PdHg2Al (Pm)

This crystal was derived from NiCd2Al (Pm; itself made from AuAl by substitution) by replacing Ni by Pd, then replacing Cd by Hg.

How was it computed?
We optimised the atoms and lattice with plane-wave PBEsol in Quantum ESPRESSO, keeping the symmetry. For comparison we relaxed it with the machine-learned potential MACE-MPA-0.

Computing times, on virtual CPUs of a shared server
Method | k-points | One run
PBEsol (Quantum ESPRESSO) | 6×12×6 | 1.7 min on 12 CPUs
r2SCAN (VASP) | 6×12×6 | not given
MACE-MPA-0 | n/a | under 1 s on 1 CPU
One run is the wall time to compute the 8-atom cell from scratch, at fixed geometry with those k-points, plus any analysis of its bands, orbitals and charges, which differs between methods.

The density of states is a broadened average over interpolated bands, and can be 20% or more from the value at the Fermi level itself. The k-mesh alone can make changes of about 3% in the density of states, so its trend here is hardly resolved.

What does the calculation predict?
Formation energy (eV/atom): PBEsol gives −0.225, MACE-MPA-0 gives −0.171
Volume per atom (Å³): PBEsol gives 18.86, MACE-MPA-0 gives 20.54
Density of states within 0.4 eV of E_F (states/eV per atom): PBEsol gives 0.34

It has no band gap in PBEsol.

What is known of its stability?
At 0 K, MACE-MPA-0 finds almost no stiffness against one strain.

Where are the atoms?
The crystal is monoclinic (Pm). Its primitive cell in extended XYZ format, in Å:
8
Lattice="6.5478 0 -0.1636 0 3.4235 0 -0.3318 0 6.7397" pbc="T T T"
Al 3.548 1.712 5.448
Al 3.294 0 1.141
Pd 4.032 0 3.631
Pd 5.006 0 6.495
Hg 5.614 1.712 1.983
Hg 0.166 0 4.519
Hg 1.925 1.712 3.013
Hg 1.28 1.712 0.074